Relaxed structures: Mg5Al3

In Mg5Al3, one Al atom in 24 (site 2 of 3) was replaced by Zn, Cd or Pb. All runs used one cell of 64 atoms, in which the atoms and the lattice relaxed.

Zn substituting for Al (site 2 of 3) in Mg5Al3 (Amm2), 1 in 24, relaxed in PBE:
{"group": "Fmm2", "cell": {"a": 12.205, "b": 20.059, "c": 21.045}, "sites": [["Al", "4a", 0, 0, 0.1037], ["Al", "4a", 0, 0, 0.3527], ["Al", "4a", 0, 0, 0.6046], ["Al", "8b", 0.25, 0.25, 0.1026], ["Al", "8b", 0.25, 0.25, 0.3537], ["Al", "8c", 0, 0.1249, 0.2721], ["Al", "8c", 0, 0.1261, 0.7719], ["Al", "8c", 0, 0.2494, 0.8526], ["Al", "8c", 0, 0.2499, 0.6035], ["Al", "8d", 0.2463, 0, 0.3543], ["Al", "8d", 0.2496, 0, 0.6033], ["Al", "16e", 0.2495, 0.125, 0.5224], ["Mg", "8c", 0, 0.1249, 0.0219], ["Mg", "8c", 0, 0.1252, 0.5224], ["Mg", "8d", 0.1223, 0, 0.7325], ["Mg", "8d", 0.1233, 0, 0.2294], ["Mg", "8d", 0.1264, 0, 0.4801], ["Mg", "8d", 0.127, 0, 0.9797], ["Mg", "16e", 0.1233, 0.2498, 0.2295], ["Mg", "16e", 0.1247, 0.1251, 0.1443], ["Mg", "16e", 0.1248, 0.1246, 0.6449], ["Mg", "16e", 0.125, 0.1255, 0.3947], ["Mg", "16e", 0.1251, 0.1237, 0.8939], ["Mg", "16e", 0.1268, 0.2495, 0.9794], ["Mg", "16e", 0.2494, 0.1252, 0.2721], ["Zn", "4a", 0, 0, 0.8548]]}

Cd substituting for Al (site 2 of 3) in Mg5Al3 (Amm2), 1 in 24, relaxed in PBE:
{"group": "Fmm2", "cell": {"a": 12.226, "b": 20.103, "c": 21.083}, "sites": [["Al", "4a", 0, 0, 0.2275], ["Al", "4a", 0, 0, 0.4794], ["Al", "4a", 0, 0, 0.9788], ["Al", "8b", 0.25, 0.25, 0.2286], ["Al", "8b", 0.25, 0.25, 0.4777], ["Al", "8c", 0, 0.1249, 0.1471], ["Al", "8c", 0, 0.1279, 0.6459], ["Al", "8c", 0, 0.2497, 0.9785], ["Al", "8c", 0, 0.2499, 0.2276], ["Al", "8d", 0.2434, 0, 0.2291], ["Al", "8d", 0.2489, 0, 0.4784], ["Al", "16e", 0.2497, 0.1252, 0.3975], ["Cd", "4a", 0, 0, 0.7306], ["Mg", "8c", 0, 0.1251, 0.8969], ["Mg", "8c", 0, 0.1252, 0.3974], ["Mg", "8d", 0.123, 0, 0.1042], ["Mg", "8d", 0.1237, 0, 0.6049], ["Mg", "8d", 0.1258, 0, 0.3553], ["Mg", "8d", 0.1291, 0, 0.8563], ["Mg", "16e", 0.1235, 0.2494, 0.1044], ["Mg", "16e", 0.1247, 0.1253, 0.2697], ["Mg", "16e", 0.1248, 0.1248, 0.0193], ["Mg", "16e", 0.1249, 0.1253, 0.5195], ["Mg", "16e", 0.1267, 0.1259, 0.7697], ["Mg", "16e", 0.1268, 0.2499, 0.3548], ["Mg", "16e", 0.2497, 0.125, 0.147]]}

Pb substituting for Al (site 2 of 3) in Mg5Al3 (Amm2), 1 in 24, relaxed in PBE:
{"group": "Fmm2", "cell": {"a": 12.254, "b": 20.149, "c": 21.141}, "sites": [["Al", "4a", 0, 0, 0.104], ["Al", "4a", 0, 0, 0.352], ["Al", "4a", 0, 0, 0.6045], ["Al", "8b", 0.25, 0.25, 0.1028], ["Al", "8b", 0.25, 0.25, 0.3534], ["Al", "8c", 0, 0.1244, 0.2718], ["Al", "8c", 0, 0.1314, 0.77], ["Al", "8c", 0, 0.2495, 0.3525], ["Al", "8c", 0, 0.2496, 0.1038], ["Al", "8d", 0.2384, 0, 0.3538], ["Al", "8d", 0.2475, 0, 0.6037], ["Al", "16e", 0.2495, 0.1255, 0.5224], ["Mg", "8c", 0, 0.1249, 0.5225], ["Mg", "8c", 0, 0.1252, 0.0217], ["Mg", "8d", 0.1228, 0, 0.2289], ["Mg", "8d", 0.1248, 0, 0.7278], ["Mg", "8d", 0.1253, 0, 0.4802], ["Mg", "8d", 0.1316, 0, 0.9838], ["Mg", "16e", 0.1238, 0.2482, 0.2291], ["Mg", "16e", 0.124, 0.1255, 0.3945], ["Mg", "16e", 0.1249, 0.1259, 0.6445], ["Mg", "16e", 0.1249, 0.1245, 0.144], ["Mg", "16e", 0.1267, 0.2492, 0.4802], ["Mg", "16e", 0.1286, 0.1283, 0.8956], ["Mg", "16e", 0.2494, 0.1247, 0.7722], ["Pb", "4a", 0, 0, 0.8566]]}
